Relaxed structures: Ti2Pd

In Ti2Pd, one Pd atom in 9 was replaced by Mg, Ga or Bi. All runs used one cell of 27 atoms, in which the atoms and the lattice relaxed.

Mg substituting for Pd in Ti2Pd (I4/mmm), 1 in 9, relaxed in r2SCAN:
{"group": "I4/mmm", "cell": {"a": 9.239, "c": 10.208}, "sites": [["Mg", "2a", 0, 0, 0], ["Pd", "8h", 0.1682, 0.1682, 0.5], ["Pd", "8i", 0, 0.3285, 0], ["Ti", "4e", 0, 0, 0.3403], ["Ti", "16m", 0.1675, 0.1675, 0.1698], ["Ti", "16n", 0, 0.3349, 0.3382]]}

Mg substituting for Pd in Ti2Pd (I4/mmm), 1 in 9, relaxed in PBEsol:
{"group": "I4/mmm", "cell": {"a": 9.197, "c": 10.053}, "sites": [["Mg", "2a", 0, 0, 0], ["Pd", "8h", 0.1691, 0.1691, 0.5], ["Pd", "8i", 0, 0.3283, 0], ["Ti", "4e", 0, 0, 0.3414], ["Ti", "16m", 0.1674, 0.1674, 0.1704], ["Ti", "16n", 0, 0.3349, 0.3382]]}

Mg substituting for Pd in Ti2Pd (I4/mmm), 1 in 9, relaxed in r2SCAN+SOC:
{"group": "I4/mmm", "cell": {"a": 9.241, "c": 10.202}, "sites": [["Mg", "2a", 0, 0, 0], ["Pd", "8h", 0.1681, 0.1681, 0.5], ["Pd", "8i", 0, 0.3286, 0], ["Ti", "4e", 0, 0, 0.3403], ["Ti", "16m", 0.1676, 0.1676, 0.1697], ["Ti", "16n", 0, 0.3349, 0.3382]]}

Mg substituting for Pd in Ti2Pd (I4/mmm), 1 in 9, relaxed in HSE06:
{"group": "I4/mmm", "cell": {"a": 9.12, "c": 10.434}, "sites": [["Mg", "2a", 0, 0, 0], ["Pd", "8h", 0.1685, 0.1685, 0.5], ["Pd", "8i", 0, 0.329, 0], ["Ti", "4e", 0, 0, 0.3412], ["Ti", "16m", 0.1668, 0.1668, 0.1717], ["Ti", "16n", 0, 0.3353, 0.3379]]}

Ga substituting for Pd in Ti2Pd (I4/mmm), 1 in 9, relaxed in r2SCAN:
{"group": "I4/mmm", "cell": {"a": 9.263, "c": 10.07}, "sites": [["Ga", "2a", 0, 0, 0], ["Pd", "8h", 0.1657, 0.1657, 0.5], ["Pd", "8i", 0, 0.3304, 0], ["Ti", "4e", 0, 0, 0.3366], ["Ti", "16m", 0.1668, 0.1668, 0.1655], ["Ti", "16n", 0, 0.3338, 0.3367]]}

Ga substituting for Pd in Ti2Pd (I4/mmm), 1 in 9, relaxed in PBEsol:
{"group": "I4/mmm", "cell": {"a": 9.231, "c": 9.893}, "sites": [["Ga", "2a", 0, 0, 0], ["Pd", "8h", 0.1652, 0.1652, 0.5], ["Pd", "8i", 0, 0.3325, 0], ["Ti", "4e", 0, 0, 0.3352], ["Ti", "16m", 0.1671, 0.1671, 0.1648], ["Ti", "16n", 0, 0.3333, 0.3362]]}

Ga substituting for Pd in Ti2Pd (I4/mmm), 1 in 9, relaxed in r2SCAN+SOC:
{"group": "I4/mmm", "cell": {"a": 9.263, "c": 10.068}, "sites": [["Ga", "2a", 0, 0, 0], ["Pd", "8h", 0.1659, 0.1659, 0.5], ["Pd", "8i", 0, 0.3304, 0], ["Ti", "4e", 0, 0, 0.337], ["Ti", "16m", 0.1667, 0.1667, 0.1656], ["Ti", "16n", 0, 0.3338, 0.3368]]}

Ga substituting for Pd in Ti2Pd (I4/mmm), 1 in 9, relaxed in HSE06:
{"group": "I4/mmm", "cell": {"a": 9.119, "c": 10.363}, "sites": [["Ga", "2a", 0, 0, 0], ["Pd", "8h", 0.1669, 0.1669, 0.5], ["Pd", "8i", 0, 0.3272, 0], ["Ti", "4e", 0, 0, 0.3403], ["Ti", "16m", 0.1661, 0.1661, 0.1686], ["Ti", "16n", 0, 0.3346, 0.3368]]}

Bi substituting for Pd in Ti2Pd (I4/mmm), 1 in 9, relaxed in r2SCAN:
{"group": "I4/mmm", "cell": {"a": 9.419, "c": 9.962}, "sites": [["Bi", "2a", 0, 0, 0], ["Pd", "8h", 0.1617, 0.1617, 0.5], ["Pd", "8i", 0, 0.3432, 0], ["Ti", "4e", 0, 0, 0.3311], ["Ti", "16m", 0.1725, 0.1725, 0.1645], ["Ti", "16n", 0, 0.3327, 0.335]]}

Bi substituting for Pd in Ti2Pd (I4/mmm), 1 in 9, relaxed in PBEsol:
{"group": "I4/mmm", "cell": {"a": 9.406, "c": 9.738}, "sites": [["Bi", "2a", 0, 0, 0], ["Pd", "8h", 0.1598, 0.1598, 0.5], ["Pd", "8i", 0, 0.346, 0], ["Ti", "4e", 0, 0, 0.3277], ["Ti", "16m", 0.1733, 0.1733, 0.1627], ["Ti", "16n", 0, 0.3318, 0.3339]]}

Bi substituting for Pd in Ti2Pd (I4/mmm), 1 in 9, relaxed in r2SCAN+SOC:
{"group": "I4/mmm", "cell": {"a": 9.42, "c": 9.958}, "sites": [["Bi", "2a", 0, 0, 0], ["Pd", "8h", 0.1618, 0.1618, 0.5], ["Pd", "8i", 0, 0.3436, 0], ["Ti", "4e", 0, 0, 0.3314], ["Ti", "16m", 0.1724, 0.1724, 0.1644], ["Ti", "16n", 0, 0.3326, 0.3349]]}

Bi substituting for Pd in Ti2Pd (I4/mmm), 1 in 9, relaxed in HSE06:
{"group": "I4/mmm", "cell": {"a": 9.244, "c": 10.313}, "sites": [["Bi", "2a", 0, 0, 0], ["Pd", "8h", 0.1655, 0.1655, 0.5], ["Pd", "8i", 0, 0.3356, 0], ["Ti", "4e", 0, 0, 0.3374], ["Ti", "16m", 0.1707, 0.1707, 0.1694], ["Ti", "16n", 0, 0.3343, 0.336]]}
